Relaxed structures: Ag8Sb

Films of Ag8Sb with (100) faces were cut to different thicknesses. Each has the bulk's composition, and bare surfaces. The in-plane lattice was held at the bulk's, and all atoms relaxed.

The (100) surface of Ag8Sb (I4/mmm), 4.3 Å film, relaxed in r2SCAN:
9
Lattice="4.2419 0 0 0 8.7839 0 0 0 15.9609" pbc="T T F"
Ag 0 0 6.604
Ag 0 2.844 6.595
Ag 0 5.94 6.595
Ag 2.121 1.398 7.98
Sb 2.121 4.392 7.98
Ag 2.121 7.386 7.98
Ag 0 0 9.357
Ag 0 2.844 9.366
Ag 0 5.94 9.366

The (100) surface of Ag8Sb (I4/mmm), 4.3 Å film, relaxed in PBEsol:
9
Lattice="4.1615 0 0 0 8.6962 0 0 0 15.9609" pbc="T T F"
Ag 0 0 6.616
Ag 0 2.832 6.6
Ag 0 5.865 6.6
Ag 2.081 1.395 7.98
Sb 2.081 4.348 7.98
Ag 2.081 7.301 7.98
Ag 0 0 9.345
Ag 0 2.832 9.361
Ag 0 5.865 9.361

The (100) surface of Ag8Sb (I4/mmm), 13.0 Å film, relaxed in r2SCAN:
27
Lattice="4.2419 0 0 0 8.7839 0 0 0 24.6571" pbc="T T F"
Ag 0 0 6.649
Ag 0 2.796 6.596
Ag 0 5.988 6.596
Sb 2.121 4.392 7.512
Ag 2.121 1.429 7.947
Ag 2.121 7.355 7.947
Ag 0 0 9.413
Ag 0 2.946 9.476
Ag 0 5.838 9.476
Ag 2.121 1.509 10.843
Ag 2.121 4.392 10.842
Ag 2.121 7.275 10.843
Sb 0 0 12.329
Ag 0 2.989 12.329
Ag 0 5.795 12.329
Ag 2.121 1.509 13.814
Ag 2.121 4.392 13.815
Ag 2.121 7.275 13.814
Ag 0 0 15.244
Ag 0 2.946 15.181
Ag 0 5.838 15.181
Ag 2.121 1.429 16.71
Ag 2.121 7.355 16.71
Sb 2.121 4.392 17.145
Ag 0 0 18.008
Ag 0 2.796 18.061
Ag 0 5.988 18.061

The (100) surface of Ag8Sb (I4/mmm), 13.0 Å film, relaxed in PBEsol:
27
Lattice="4.1615 0 0 0 8.6962 0 0 0 24.6571" pbc="T T F"
Ag 0 2.786 6.649
Ag 0 5.91 6.649
Ag 0 0 6.693
Sb 2.081 4.348 7.674
Ag 2.081 1.415 7.988
Ag 2.081 7.281 7.988
Ag 0 0 9.441
Ag 0 2.909 9.498
Ag 0 5.788 9.498
Ag 2.081 1.487 10.862
Ag 2.081 4.348 10.859
Ag 2.081 7.209 10.862
Sb 0 0 12.329
Ag 0 2.949 12.329
Ag 0 5.747 12.329
Ag 2.081 1.487 13.796
Ag 2.081 4.348 13.798
Ag 2.081 7.209 13.796
Ag 0 0 15.216
Ag 0 2.909 15.159
Ag 0 5.788 15.159
Ag 2.081 1.415 16.669
Ag 2.081 7.281 16.669
Sb 2.081 4.348 16.983
Ag 0 0 17.964
Ag 0 2.786 18.008
Ag 0 5.91 18.008

The (100) surface of Ag8Sb (I4/mmm), 17.4 Å film, relaxed in r2SCAN:
36
Lattice="4.2419 0 0 0 8.7839 0 0 0 29.0052" pbc="T T F"
Ag 0 2.791 6.588
Ag 0 5.992 6.588
Ag 0 0 6.662
Sb 2.121 4.392 7.537
Ag 2.121 1.422 7.946
Ag 2.121 7.362 7.946
Ag 0 0 9.447
Ag 0 2.92 9.445
Ag 0 5.864 9.445
Ag 2.121 1.501 10.835
Ag 2.121 4.392 10.767
Ag 2.121 7.283 10.835
Ag 0 2.967 12.28
Ag 0 5.817 12.28
Sb 0 0 12.419
Ag 2.121 4.392 13.648
Ag 2.121 1.504 13.82
Ag 2.121 7.28 13.82
Ag 0 2.888 15.185
Ag 0 5.896 15.185
Ag 0 0 15.357
Sb 2.121 4.392 16.587
Ag 2.121 1.425 16.725
Ag 2.121 7.359 16.725
Ag 0 0 18.238
Ag 0 2.891 18.17
Ag 0 5.893 18.17
Ag 2.121 1.472 19.561
Ag 2.121 4.392 19.559
Ag 2.121 7.312 19.561
Ag 0 2.97 21.059
Ag 0 5.814 21.059
Sb 0 0 21.468
Ag 2.121 4.392 22.343
Ag 2.121 1.6 22.417
Ag 2.121 7.183 22.417

The (100) surface of Ag8Sb (I4/mmm), 17.4 Å film, relaxed in PBEsol:
36
Lattice="4.1615 0 0 0 8.6962 0 0 0 29.0052" pbc="T T F"
Ag 0 0 6.723
Ag 0 2.777 6.662
Ag 0 5.919 6.662
Sb 2.081 4.348 7.685
Ag 2.081 1.411 8.01
Ag 2.081 7.285 8.01
Ag 0 0 9.486
Ag 0 2.893 9.496
Ag 0 5.804 9.496
Ag 2.081 4.348 10.82
Ag 2.081 1.482 10.876
Ag 2.081 7.214 10.876
Ag 0 2.933 12.315
Ag 0 5.763 12.315
Sb 0 0 12.412
Ag 2.081 4.348 13.685
Ag 2.081 1.485 13.818
Ag 2.081 7.211 13.818
Ag 0 2.863 15.187
Ag 0 5.833 15.187
Ag 0 0 15.32
Sb 2.081 4.348 16.593
Ag 2.081 1.415 16.69
Ag 2.081 7.281 16.69
Ag 0 2.866 18.129
Ag 0 5.83 18.129
Ag 0 0 18.185
Ag 2.081 1.456 19.509
Ag 2.081 4.348 19.519
Ag 2.081 7.241 19.509
Ag 0 2.937 20.996
Ag 0 5.76 20.996
Sb 0 0 21.32
Ag 2.081 1.571 22.344
Ag 2.081 4.348 22.282
Ag 2.081 7.125 22.344
